Relaxed structures: W2MoSi6

One point defect at a time was put into W2MoSi6: Si vacancy (next to 1 Mo, 5 Si and 4 W); Mo-on-Si antisite (next to 1 Mo, 5 Si and 4 W); Si vacancy (next to 3 Mo, 5 Si and 2 W). The perfect cell has 27 atoms. Its lattice was held, and the atoms relaxed.

A neutral Mo-on-Si antisite (next to 1 Mo, 5 Si and 4 W) in W2MoSi6 (Fmmm), 27-atom cell, relaxed in PBEsol (VASP):
27
Lattice="0 7.8197 0 0 3.9099 -6.7893 -6.7898 -3.9099 0" pbc="T T T"
Mo -0.031 3.904 -6.762
Si -2.247 5.228 -6.779
Mo -2.232 7.814 -6.762
Si -0.016 9.137 -6.779
Si -6.766 2.614 -6.726
Si -2.287 2.614 -6.726
Mo -4.527 2.616 -4.852
Si -6.768 1.287 -4.465
Si -2.285 1.287 -4.465
Si -0.011 2.609 -4.508
W -2.233 3.932 -4.475
Si -4.527 5.201 -4.516
Si -2.253 6.519 -4.508
W -4.527 7.78 -4.548
W -0.03 7.841 -4.475
Si -4.527 1.339 -2.39
Si -4.527 -1.297 -2.275
W -4.527 3.908 -2.263
W -6.789 -0.015 -2.215
W -2.265 -0.015 -2.215
Si -0.005 1.297 -2.225
Si -6.784 2.613 -2.229
Si -2.269 2.613 -2.229
Si -2.258 5.207 -2.225
Mo -4.527 0.092 -0.12
Si -4.527 5.104 -0.087
Si -4.527 2.609 -0.021

A neutral Si vacancy (next to 3 Mo, 5 Si and 2 W) in W2MoSi6 (Fmmm), 27-atom cell, relaxed in PBEsol (VASP):
{"group": "Fmm2", "cell": {"a": 13.579, "b": 13.58, "c": 7.82}, "sites": [["Mo", "4a", 0, 0, 0.9885], ["Mo", "8c", 0, 0.1714, 0.5035], ["Si", "4a", 0, 0, 0.6492], ["Si", "8c", 0, 0.1618, 0.1688], ["Si", "8c", 0, 0.1665, 0.8319], ["Si", "8d", 0.1608, 0, 0.1695], ["Si", "8d", 0.1659, 0, 0.8319], ["Si", "16e", 0.1628, 0.1632, 0.3357], ["Si", "16e", 0.1664, 0.1668, 0.6666], ["W", "8d", 0.1714, 0, 0.5033], ["W", "16e", 0.1672, 0.1672, 0.0001]]}
